Crystal record: Mn2AgZn (P4/mmm)

Mn2AgZn was built from Mn2AuZn (P4/mmm; itself made from MnZn by substitution) by replacing Au by Ag.

We optimised the atoms and lattice with plane-wave PBEsol in VASP, keeping the symmetry. For comparison we relaxed it with the machine-learned potential SevenNet-0.

Computing times, on virtual CPUs of a shared server
Method | k-points | One run
PBEsol (VASP) | 9×9×7 | 3.5 min on 2 CPUs
SevenNet-0 | n/a | under 1 s on 1 CPU
One run is the wall time to compute the 8-atom cell from scratch, at fixed geometry with those k-points, plus any analysis of its bands, orbitals and charges, which differs between methods.

The cell's proportions changed by 53% as it relaxed. The density of states is a broadened average over interpolated bands, and can be 20% or more from the value at the Fermi level itself. The formation energy's elemental references include antiferromagnetic fcc Mn. Bulk Mn2AgZn was computed with one antiparallel order, which can lower its symmetry. At its relaxed geometry under PBEsol, the parallel order ends about 120 meV per magnetic atom higher, and no other order was tried.

data_Mn2AgZn
_symmetry_space_group_name_H-M 'P4/mmm'
_symmetry_Int_Tables_number 123
_cell_length_a 2.74
_cell_length_b 2.74
_cell_length_c 7.512
_cell_angle_alpha 90
_cell_angle_beta 90
_cell_angle_gamma 90
loop_
_atom_site_label
_atom_site_fract_x
_atom_site_fract_y
_atom_site_fract_z
Mn1 0 0 0.2332
Zn1 0.5 0.5 0
Ag1 0.5 0.5 0.5

At 0 K, SevenNet-0 finds no imaginary vibration in a supercell of 32 atoms. In PBEsol it is unstable against its elements.

Property | Method and value
Formation energy (eV/atom) | PBEsol gives 0.212, SevenNet-0 gives 0.157
Volume per atom (Å³) | PBEsol gives 14.10, SevenNet-0 gives 15.11
Bulk modulus (GPa) | SevenNet-0 gives 75
Density of states within 0.4 eV of E_F (states/eV per atom) | PBEsol gives 0.69

It has no band gap in PBEsol, and the states at the Fermi level are mainly Mn d.